Relaxed structures: Zr8Sn

The outermost plane of Zr on both faces of a (110) film of Zr8Sn was replaced by Sc, Ti or Hf. The film has 18 atoms in its cell. They relaxed, at the in-plane lattice that an earlier step gave it.

A (110) film of Zr8Sn, about 14 Å thick ({100} on the underlying cubic axes), relaxed in PBEsol:
18
Lattice="4.268 0 0 -2.134 6.808 0 0 0 24.3238" pbc="T T F"
Zr 0 0 6.587
Zr 2.134 2.266 6.615
Zr 0 4.542 6.615
Sn 2.134 0 8.747
Zr 0 2.214 8.734
Zr 2.134 4.594 8.734
Zr 0 0 11.009
Zr 2.134 2.265 11.009
Zr 0 4.543 11.009
Zr 2.134 0 13.315
Zr 0 2.265 13.315
Zr 2.134 4.543 13.315
Sn 0 0 15.577
Zr 2.134 2.214 15.59
Zr 0 4.594 15.59
Zr 2.134 0 17.737
Zr 0 2.266 17.709
Zr 2.134 4.542 17.709

A (110) film of Zr8Sn, about 14 Å thick ({100} on the underlying cubic axes), relaxed in r2SCAN:
18
Lattice="4.268 0 0 -2.134 6.808 0 0 0 24.3238" pbc="T T F"
Zr 0 0 6.423
Zr 2.134 2.268 6.452
Zr 0 4.54 6.452
Sn 2.134 0 8.647
Zr 0 2.214 8.624
Zr 2.134 4.594 8.624
Zr 0 0 10.991
Zr 2.134 2.27 10.977
Zr 0 4.538 10.977
Zr 2.134 0 13.333
Zr 0 2.27 13.347
Zr 2.134 4.538 13.347
Sn 0 0 15.677
Zr 2.134 2.214 15.7
Zr 0 4.594 15.7
Zr 2.134 0 17.901
Zr 0 2.268 17.872
Zr 2.134 4.54 17.872

A (110) film of Zr8Sn, about 14 Å thick ({100} on the underlying cubic axes), with Sc for the outermost Zr, relaxed in PBEsol:
18
Lattice="4.268 0 0 -2.134 6.808 0 0 0 24.1511" pbc="T T F"
Sc 0 0 6.451
Sc 2.134 2.237 6.537
Sc 0 4.571 6.537
Sn 2.134 0 8.635
Zr 0 2.255 8.656
Zr 2.134 4.553 8.656
Zr 0 0 10.931
Zr 2.134 2.249 10.923
Zr 0 4.559 10.923
Zr 2.134 0 13.22
Zr 0 2.249 13.228
Zr 2.134 4.559 13.228
Sn 0 0 15.516
Zr 2.134 2.255 15.495
Zr 0 4.553 15.495
Sc 0 2.237 17.614
Sc 2.134 4.571 17.614
Sc 2.134 0 17.7

A (110) film of Zr8Sn, about 14 Å thick ({100} on the underlying cubic axes), with Sc for the outermost Zr, relaxed in r2SCAN:
18
Lattice="4.268 0 0 -2.134 6.808 0 0 0 24.1511" pbc="T T F"
Sc 0 0 6.268
Sc 2.134 2.228 6.378
Sc 0 4.58 6.378
Sn 2.134 0 8.534
Zr 0 2.254 8.55
Zr 2.134 4.554 8.55
Zr 0 0 10.92
Zr 2.134 2.256 10.89
Zr 0 4.552 10.89
Zr 2.134 0 13.231
Zr 0 2.256 13.261
Zr 2.134 4.552 13.261
Sn 0 0 15.617
Zr 2.134 2.254 15.601
Zr 0 4.554 15.601
Sc 0 2.228 17.773
Sc 2.134 4.58 17.773
Sc 2.134 0 17.883

A (110) film of Zr8Sn, about 14 Å thick ({100} on the underlying cubic axes), with Ti for the outermost Zr, spin-polarized, relaxed in PBEsol:
18
Lattice="4.268 0 0 -2.134 6.808 0 0 0 24.1511" pbc="T T F"
Ti 0 0 6.746
Ti 2.134 2.265 6.755
Ti 0 4.543 6.755
Zr 0 2.217 8.64
Zr 2.134 4.591 8.64
Sn 2.134 0 8.68
Zr 0 0 10.926
Zr 2.134 2.266 10.92
Zr 0 4.543 10.92
Zr 2.134 0 13.225
Zr 0 2.266 13.231
Zr 2.134 4.543 13.231
Sn 0 0 15.471
Zr 2.134 2.217 15.511
Zr 0 4.591 15.511
Ti 2.134 0 17.405
Ti 0 2.265 17.396
Ti 2.134 4.543 17.396

A (110) film of Zr8Sn, about 14 Å thick ({100} on the underlying cubic axes), with Ti for the outermost Zr, spin-polarized, relaxed in r2SCAN (doubtful):
18
Lattice="4.268 0 0 -2.134 6.808 0 0 0 24.1511" pbc="T T F"
Ti 0 0 6.428
Ti 2.134 2.267 6.51
Ti 0 4.542 6.51
Sn 2.134 0 8.545
Zr 0 2.247 8.528
Zr 2.134 4.562 8.528
Zr 0 0 10.93
Zr 2.134 2.266 10.895
Zr 0 4.542 10.895
Zr 2.134 0 13.221
Zr 0 2.266 13.256
Zr 2.134 4.542 13.256
Sn 0 0 15.606
Zr 2.134 2.247 15.623
Zr 0 4.562 15.623
Ti 0 2.267 17.641
Ti 2.134 4.542 17.641
Ti 2.134 0 17.723

A (110) film of Zr8Sn, about 14 Å thick ({100} on the underlying cubic axes), with Hf for the outermost Zr, relaxed in PBEsol:
18
Lattice="4.268 0 0 -2.134 6.808 0 0 0 24.1511" pbc="T T F"
Hf 0 0 6.519
Hf 2.134 2.266 6.542
Hf 0 4.542 6.542
Zr 0 2.208 8.611
Zr 2.134 4.6 8.611
Sn 2.134 0 8.671
Zr 0 0 10.93
Zr 2.134 2.265 10.918
Zr 0 4.543 10.918
Zr 2.134 0 13.221
Zr 0 2.265 13.233
Zr 2.134 4.543 13.233
Sn 0 0 15.48
Zr 2.134 2.208 15.54
Zr 0 4.6 15.54
Hf 2.134 0 17.632
Hf 0 2.266 17.609
Hf 2.134 4.542 17.609

A (110) film of Zr8Sn, about 14 Å thick ({100} on the underlying cubic axes), with Hf for the outermost Zr, relaxed in r2SCAN:
18
Lattice="4.268 0 0 -2.134 6.808 0 0 0 24.1511" pbc="T T F"
Hf 0 0 6.368
Hf 2.134 2.261 6.386
Hf 0 4.547 6.386
Zr 0 2.213 8.501
Zr 2.134 4.595 8.501
Sn 2.134 0 8.57
Zr 0 0 10.915
Zr 2.134 2.269 10.888
Zr 0 4.539 10.888
Zr 2.134 0 13.236
Zr 0 2.269 13.263
Zr 2.134 4.539 13.263
Sn 0 0 15.581
Zr 2.134 2.213 15.65
Zr 0 4.595 15.65
Hf 2.134 0 17.783
Hf 0 2.261 17.766
Hf 2.134 4.547 17.766
